Crystal record: In3AlSe6 (Cm)

The starting structure is that of In2Se3 (C2/m), with 1/4 of the In replaced by Al in one ordered arrangement.

We optimised the atoms and lattice with plane-wave r2SCAN+D3(BJ) in our DFT code, keeping the symmetry. For comparison we relaxed it with the hybrid HSE06+D3(BJ) (VASP) and rVV10 (our DFT code).

Computing times, on virtual CPUs of a shared AMD EPYC server
Method | k-points | One run
r2SCAN+D3(BJ) (our DFT code) | 7×7×1 | 1.7 min on 1 CPU
rVV10 (our DFT code) | 7×7×1 | 64 s on 1 CPU
r2SCAN+D4 (our DFT code) | 7×7×1 | 81 s on 1 CPU
DSH (our DFT code) | 4×4×1 | 2.5 min on 1 CPU
HSE06+D3(BJ) (VASP) | 4×4×1 | not given
One run is the wall time to compute the 10-atom cell from scratch, at fixed geometry with those k-points, plus any analysis of its bands, orbitals and charges, which differs between methods. One run of DSH (our DFT code) leaves out the run for its permittivity. Semilocal runs correct the energies, forces and stresses of HSE06+D3(BJ) (VASP) for a coarse k-mesh, and a single run's time leaves them out.

HSE06+D3(BJ) (VASP): In tests on layered crystals, this functional made a layer's own lattice about 1% too small, and put the layers about 3% too close. The HSE06+D3(BJ) k-mesh is coarse, which can put its gap about 0.05 eV off.

The crystal is monoclinic (Cm). Its primitive cell in extended XYZ format, in Å:
10
Lattice="3.4323 -1.9611 -0.1988 3.4323 1.9611 -0.1988 -1.137 0 19.2697" pbc="T T T"
Al 4.556 0 16.797
Se 5.844 0 -0.17
Se 3.73 0 3.014
Se 1.536 0 6.278
Se -0.097 0 9.633
Se 4.268 0 12.595
Se 2.217 0 15.935
In 3.849 0 7.463
In 1.373 0 1.795
In 1.931 0 11.387

Property | Method and value
Band gap (eV) | r2SCAN+D3(BJ) gives 0.69, HSE06+D3(BJ) gives 1.04, rVV10 gives 0.34
Formation energy (eV/atom) | r2SCAN+D3(BJ) gives −0.743, HSE06+D3(BJ) gives −0.701, rVV10 gives −0.543
Volume per atom (Å³) | r2SCAN+D3(BJ) gives 25.85, HSE06+D3(BJ) gives 24.62, rVV10 gives 27.05
Harmonic-mean electron mass (m_e) | rVV10 gives 0.089
Harmonic-mean hole mass (m_e) | r2SCAN+D3(BJ) gives 0.83, HSE06+D3(BJ) gives 0.82, rVV10 gives 0.82

In r2SCAN+D3(BJ) the valence edge is mainly Se p. The hybrid DSH in our DFT code disagrees on the band gap, giving 1.35 eV. SCAN+rVV10 in the program VASP has no result, as its relaxation didn't settle in 14 steps.

At 0 K, r2SCAN+D3(BJ) finds it unstable, with imaginary vibration at the zone centre (down to 27i cm⁻¹).